Relaxed structures: SrHfO3

In SrHfO3, every Hf atom was replaced by Ti, Nb or Sn. Each began in the structure of SrHfO3, and the atoms and the lattice relaxed within its symmetry.

SrTiO3 (Pnma), held on the lattice of SrHfO3, relaxed in PBEsol (VASP):
{"group": "Pnma", "cell": {"a": 5.766, "b": 8.114, "c": 5.735}, "sites": [["O", "4c", 0, 0.25, 0.4938], ["O", "8d", 0.25, 0.0031, 0.75], ["Sr", "4c", 0.0001, 0.75, 0], ["Ti", "4b", 0, 0, 0.5]]}
